Relaxed structures: Ta

In pure Ta, a fraction x of the Ta atoms was replaced by Fe. Every composition used one cell of 4 atoms, and the atoms and the lattice relaxed.

Ta3Fe (Fm-3m), spin-polarized, relaxed in PBE (VASP):
{"group": "Fm-3m", "cell": {"a": 6.372}, "sites": [["Fe", "4a", 0, 0, 0], ["Ta", "4b", 0, 0, 0.5], ["Ta", "8c", 0.25, 0.25, 0.25]]}

TaFe (Pm-3m), spin-polarized, relaxed in PBE (VASP):
{"group": "Pm-3m", "cell": {"a": 3.064}, "sites": [["Fe", "1a", 0, 0, 0], ["Ta", "1b", 0.5, 0.5, 0.5]]}
